In3B2P5 (R-3m)

In3B2P5 was derived from In3Al2N5 (R-3m; itself made from InN by substitution) by replacing N by P, then replacing Al by B.

How was it computed?
Structure relaxed by r2SCAN in the program VASP. Relaxed separately: PBEsol (VASP) and the machine-learned potential MACE-MPA-0.

Computing times, on virtual CPUs of a shared Intel Xeon server
Method | k-points | One run
r2SCAN (VASP) | 10×10×10 | 3.1 min on 12 CPUs
PBEsol (VASP) | 10×10×10 | 3.4 min on 4 CPUs
MACE-MPA-0 | n/a | under 1 s on 1 CPU
One run is the wall time to compute the 10-atom cell from scratch, at fixed geometry with those k-points, plus any analysis of its bands, orbitals and charges, which differs between methods.

An atom moved by 0.9 Å as the cell relaxed, so its bonds may not be those that it was built with. The cell's proportions changed by 46% as it relaxed. A machine-learned potential finds that this structure, once disturbed, distorts and gains at least 296 meV per atom. The formation energy's elemental references include orthorhombic P. The density of states is a broadened average over interpolated bands, and can be 20% or more from the value at the Fermi level itself.

Where are the atoms?
{"space_group": "R-3m (No. 166, hexagonal axes)", "abc_angstrom": [3.321, 3.321, 61.87], "angles": [90, 90, 120], "sites": [["P", "6c", 0, 0, 0.1069], ["P", "3b", 0, 0, 0.5], ["P", "6c", 0, 0, 0.2816], ["B", "6c", 0, 0, 0.3843], ["In", "6c", 0, 0, 0.1976], ["In", "3a", 0, 0, 0]]}

What is known of its stability?
At 0 K, MACE-MPA-0 finds it unstable, with imaginary vibration at the zone centre (down to 46i cm⁻¹). In r2SCAN it is unstable against its elements.

What does the calculation predict?
Method | Formation energy (eV/atom) | Volume per atom (Å³) | Density of states at E_F (states/eV per atom)
r2SCAN | 0.306 | 19.70 | 0.32
PBEsol | 0.324 | 18.38 | 0.36
MACE-MPA-0 | 0.296 | 21.19 | n/a

It has no band gap in r2SCAN, and the states at the Fermi level are mainly P p and In p.